Computed properties of Ta6WIr5 (Cmmm)

This crystal was built from Ti6WIr5 (Cmmm) by replacing Ti by Ta.

r2SCAN: meta-GGA DFT (our DFT code), gave the structure
HSE06: hybrid DFT (our DFT code), relaxed for itself
SevenNet-0: machine-learned potential, relaxed for itself
HISS: hybrid DFT (our DFT code), relaxed for itself

Computing times, on virtual CPUs of a shared AMD EPYC server
Method | k-points | One run
r2SCAN (our DFT code) | 8×8×5 | 1.9 min on 1 CPU
r2SCAN (VASP) | 8×8×5 | not given
r2SCAN+SOC (our DFT code) | 8×8×5 | 93 s on 4 CPUs
HISS (our DFT code) | 8×8×5 | 62 s on 12 CPUs
HSE06 (our DFT code) | 8×8×5 | 59 s on 12 CPUs
SevenNet-0 | n/a | under 1 s on 1 CPU
One run is the wall time to compute the 12-atom cell from scratch, at fixed geometry with those k-points, plus any analysis of its bands, orbitals and charges, which differs between methods.

The cell's proportions changed by 27% as it relaxed. A machine-learned potential finds that this structure, once disturbed, distorts and gains at least 29 meV per atom. HSE06 tends to make a metal's bands too wide and its moments too large, so a GGA is often nearer to measurement. HISS tends to make a metal's bands too wide and its moments too large, so a GGA is often nearer to measurement. HISS is a doubly range-separated hybrid on PBE, with exact exchange only at middle range. The density of states is a broadened average over interpolated bands, and can be 20% or more from the value at the Fermi level itself.

Method | Formation energy (eV/atom) | Volume per atom (Å³) | Bulk modulus (GPa) | Density of states within 0.4 eV of E_F (states/eV per atom)
r2SCAN | −0.447 | 16.11 | n/a | 0.86
HSE06 | −0.507 | 16.07 | n/a | 0.66
SevenNet-0 | −0.493 | 16.39 | 264 | n/a
HISS | n/a | 15.97 | n/a | 0.60

It has no band gap in r2SCAN, and the states at the Fermi level are mainly Ta d and Ir d. It has none in HISS or HSE06 either.

At 0 K, SevenNet-0 finds it unstable, with imaginary vibration in a supercell of 48 atoms (down to 32i cm⁻¹).

data_Ta6WIr5
_symmetry_space_group_name_H-M 'Cmmm'
_symmetry_Int_Tables_number 65
_cell_length_a 4.111
_cell_length_b 12.46
_cell_length_c 7.55
_cell_angle_alpha 90
_cell_angle_beta 90
_cell_angle_gamma 90
loop_
_atom_site_label
_atom_site_fract_x
_atom_site_fract_y
_atom_site_fract_z
Ta1 0 0 0.2521
Ta2 0 0.3321 0.2488
W1 0 0.5 0
Ir1 0 0.5 0.5
Ir2 0 0.1701 0
Ir3 0 0.1669 0.5